Relaxed structures: Ti3CoZn2

In Ti3CoZn2, one Co atom in 4 was replaced by Mn or Ni. All runs used one cell of 24 atoms, in which the atoms and the lattice relaxed.

Ti3CoZn2 (P4/mmm), relaxed in PBEsol (VASP):
{"group": "P4/mmm", "cell": {"a": 3.014, "c": 9.338}, "sites": [["Co", "1d", 0.5, 0.5, 0.5], ["Ti", "1a", 0, 0, 0], ["Ti", "2g", 0, 0, 0.3497], ["Zn", "2h", 0.5, 0.5, 0.1746]]}

Ni substituting for Co in Ti3CoZn2 (P4/mmm), 1 in 4, spin-polarized, relaxed in r2SCAN (VASP) (doubtful: the cells may be in different spin or electronic states, so their differences needn't come from the stated change):
{"group": "I4/mmm", "cell": {"a": 6.097, "c": 19.156}, "sites": [["Co", "2a", 0, 0, 0], ["Co", "4c", 0, 0.5, 0], ["Ni", "2b", 0, 0, 0.5], ["Ti", "8f", 0.25, 0.25, 0.25], ["Ti", "16m", 0.2492, 0.2492, 0.0759], ["Zn", "4e", 0, 0, 0.1621], ["Zn", "4e", 0, 0, 0.3373], ["Zn", "8g", 0, 0.5, 0.1618]]}

Ni substituting for Co in Ti3CoZn2 (P4/mmm), 1 in 4, spin-polarized, relaxed in PBEsol (VASP):
{"group": "I4/mmm", "cell": {"a": 6.039, "c": 18.651}, "sites": [["Co", "2a", 0, 0, 0], ["Co", "4c", 0, 0.5, 0], ["Ni", "2b", 0, 0, 0.5], ["Ti", "8f", 0.25, 0.25, 0.25], ["Ti", "16m", 0.2479, 0.2479, 0.0756], ["Zn", "4e", 0, 0, 0.1639], ["Zn", "4e", 0, 0, 0.3379], ["Zn", "8g", 0, 0.5, 0.1629]]}
